Relaxed structures: Mg2SnO4

In Mg2SnO4, every Mg atom was replaced by Cu, Zn or Ge. Each began in the structure of Mg2SnO4, and the atoms and the lattice relaxed within its symmetry.

Cu2SnO4 (Pbam), spin-polarized, unstable to distortion according to a learned potential, relaxed in PBEsol (VASP):
{"group": "Pbam", "cell": {"a": 4.982, "b": 9.925, "c": 3.126}, "sites": [["Cu", "4h", 0.0116, 0.279, 0.5], ["O", "4g", 0.231, 0.8253, 0], ["O", "4h", 0.212, 0.0893, 0.5], ["Sn", "2a", 0, 0, 0]]}
